Relaxed structures: DyNiSb

The Dy and Sb atoms of DyNiSb were arranged in different patterns on the sites that they share. All patterns used one cell of 12 atoms with 8 of these sites, and the atoms and the lattice relaxed.

DyNiSb (P42/mmc), spin-polarized, relaxed in PBEsol (VASP):
{"group": "P4_2/mmc", "cell": {"a": 4.381, "c": 6.769}, "sites": [["Dy", "2e", 0, 0, 0.25], ["Ni", "2d", 0, 0.5, 0.5], ["Sb", "2f", 0.5, 0.5, 0.25]]}
